CsKBr2 (R-3m)

The starting structure is that of KI (Fm-3m), with I replaced by Br and half of the K replaced by Cs in one ordered arrangement.

The geometry is from PBE (VASP, 450 eV cutoff) under symmetry constraints. Single-point runs followed with the hybrid HSE06@PBE (GPAW). Values from the machine-learned potential PET-MAD-S 1.6+D3(BJ) follow a separate relaxation.

The formation energy's elemental references include the Br2 molecule.

The crystal is trigonal (R-3m). Its primitive cell in fractional coordinates:
a, b, c = 4.97, 4.97, 8.678 Å; α, β, γ = 106.64°, 90°, 120°
K 0 0 0
Br 0.2582 0.5165 0.7747
Br 0.7418 0.4835 0.2253
Cs 0.5 0 0.5

Cs has 6 Br at 3.65 Å; K has 6 Br at 3.41 Å.

At 0 K, PBE finds no imaginary vibration at the zone centre.

Property | Method and value
Band gap (eV) | PBE gives 4.22, HSE06@PBE gives 5.31
Formation energy (eV/atom) | PBE gives −1.844, PET-MAD-S 1.6+D3(BJ) gives −2.170
Volume per atom (Å³) | PBE gives 43.80, PET-MAD-S 1.6+D3(BJ) gives 40.77
Mean static permittivity | PBE gives 6.0
Bulk modulus (GPa) | PBE gives 12, PET-MAD-S 1.6+D3(BJ) gives 14
Harmonic-mean electron mass (m_e) | PBE gives 0.388
Harmonic-mean hole mass (m_e) | PBE gives 1.49
Mean electronic permittivity | PBE gives 2.52
Shear modulus (GPa) | PBE gives 6, PET-MAD-S 1.6+D3(BJ) gives 8

In PBE the gap is direct; the valence edge is mainly Br p.

Computing times, on virtual CPUs of a shared server
Method | k-points | One run
PBE (VASP) | 7×7×7 | not given
HSE06@PBE (GPAW) | 4×4×4 | 4.3 min on 2 CPUs
PET-MAD-S 1.6+D3(BJ) | n/a | under 1 s on 1 CPU
One run is the wall time to compute the 4-atom cell from scratch, at fixed geometry with those k-points, plus any analysis of its bands, orbitals and charges, which differs between methods.